Relaxed structures: Sn5S2Se2Te

Hydrostatic pressure was applied to Sn5S2Se2Te. The atoms and the lattice relaxed at each pressure.

Sn5S2Se2Te (R3m), relaxed in MS0 (VASP):
{"group": "R3m", "cell": {"a": 4.223, "c": 52.688}, "sites": [["S", "3a", 0, 0, 0.0982], ["S", "3a", 0, 0, 0.494], ["Se", "3a", 0, 0, 0.3005], ["Se", "3a", 0, 0, 0.7006], ["Sn", "3a", 0, 0, 0.0042], ["Sn", "3a", 0, 0, 0.1962], ["Sn", "3a", 0, 0, 0.4045], ["Sn", "3a", 0, 0, 0.6041], ["Sn", "3a", 0, 0, 0.8003], ["Te", "3a", 0, 0, 0.8972]]}

Sn5S2Se2Te (R3m), at 0.5 GPa, relaxed in PBEsol (VASP):
{"group": "R3m", "cell": {"a": 4.189, "c": 51.042}, "sites": [["S", "3a", 0, 0, 0.5043], ["S", "3a", 0, 0, 0.8992], ["Se", "3a", 0, 0, 0.297], ["Se", "3a", 0, 0, 0.6975], ["Sn", "3a", 0, 0, 0.2016], ["Sn", "3a", 0, 0, 0.3975], ["Sn", "3a", 0, 0, 0.5965], ["Sn", "3a", 0, 0, 0.8069], ["Sn", "3a", 0, 0, 0.9971], ["Te", "3a", 0, 0, 0.1024]]}

Sn5S2Se2Te (R3m), at 0.5 GPa, relaxed in r2SCAN (VASP):
{"group": "R3m", "cell": {"a": 4.225, "c": 52.783}, "sites": [["S", "3a", 0, 0, 0.0981], ["S", "3a", 0, 0, 0.4935], ["Se", "3a", 0, 0, 0.3003], ["Se", "3a", 0, 0, 0.7006], ["Sn", "3a", 0, 0, 0.0047], ["Sn", "3a", 0, 0, 0.1959], ["Sn", "3a", 0, 0, 0.4051], ["Sn", "3a", 0, 0, 0.6045], ["Sn", "3a", 0, 0, 0.8005], ["Te", "3a", 0, 0, 0.8966]]}

Sn5S2Se2Te (R3m), at 1 GPa, relaxed in PBEsol (VASP):
{"group": "R3m", "cell": {"a": 4.178, "c": 50.886}, "sites": [["S", "3a", 0, 0, 0.1008], ["S", "3a", 0, 0, 0.4957], ["Se", "3a", 0, 0, 0.3025], ["Se", "3a", 0, 0, 0.703], ["Sn", "3a", 0, 0, 0.0029], ["Sn", "3a", 0, 0, 0.1931], ["Sn", "3a", 0, 0, 0.4035], ["Sn", "3a", 0, 0, 0.6025], ["Sn", "3a", 0, 0, 0.7984], ["Te", "3a", 0, 0, 0.8976]]}

Sn5S2Se2Te (R3m), at 1 GPa, relaxed in r2SCAN (VASP) (doubtful: the cell's symmetry or starting geometry may have kept it from a lower structure):
{"group": "R3m", "cell": {"a": 4.227, "c": 51.51}, "sites": [["S", "3a", 0, 0, 0.1009], ["S", "3a", 0, 0, 0.4961], ["Se", "3a", 0, 0, 0.3026], ["Se", "3a", 0, 0, 0.703], ["Sn", "3a", 0, 0, 0.0026], ["Sn", "3a", 0, 0, 0.1933], ["Sn", "3a", 0, 0, 0.4031], ["Sn", "3a", 0, 0, 0.6023], ["Sn", "3a", 0, 0, 0.7983], ["Te", "3a", 0, 0, 0.8979]]}

Sn5S2Se2Te (R3m), at 2 GPa, relaxed in PBEsol (VASP) (doubtful):
{"group": "R3m", "cell": {"a": 4.157, "c": 50.572}, "sites": [["S", "3a", 0, 0, 0.1008], ["S", "3a", 0, 0, 0.4957], ["Se", "3a", 0, 0, 0.3025], ["Se", "3a", 0, 0, 0.7031], ["Sn", "3a", 0, 0, 0.0029], ["Sn", "3a", 0, 0, 0.193], ["Sn", "3a", 0, 0, 0.4035], ["Sn", "3a", 0, 0, 0.6025], ["Sn", "3a", 0, 0, 0.7984], ["Te", "3a", 0, 0, 0.8976]]}

Sn5S2Se2Te (R3m), at 2 GPa, relaxed in r2SCAN (VASP):
{"group": "R3m", "cell": {"a": 4.204, "c": 51.207}, "sites": [["S", "3a", 0, 0, 0.1011], ["S", "3a", 0, 0, 0.4962], ["Se", "3a", 0, 0, 0.3028], ["Se", "3a", 0, 0, 0.7032], ["Sn", "3a", 0, 0, 0.0025], ["Sn", "3a", 0, 0, 0.193], ["Sn", "3a", 0, 0, 0.403], ["Sn", "3a", 0, 0, 0.6021], ["Sn", "3a", 0, 0, 0.7981], ["Te", "3a", 0, 0, 0.8979]]}

Sn5S2Se2Te (R3m), at 2 GPa, relaxed in MS0 (VASP):
{"group": "R3m", "cell": {"a": 4.185, "c": 51.175}, "sites": [["S", "3a", 0, 0, 0.1002], ["S", "3a", 0, 0, 0.4956], ["Se", "3a", 0, 0, 0.3019], ["Se", "3a", 0, 0, 0.7023], ["Sn", "3a", 0, 0, 0.0029], ["Sn", "3a", 0, 0, 0.1943], ["Sn", "3a", 0, 0, 0.4034], ["Sn", "3a", 0, 0, 0.6027], ["Sn", "3a", 0, 0, 0.7989], ["Te", "3a", 0, 0, 0.8978]]}
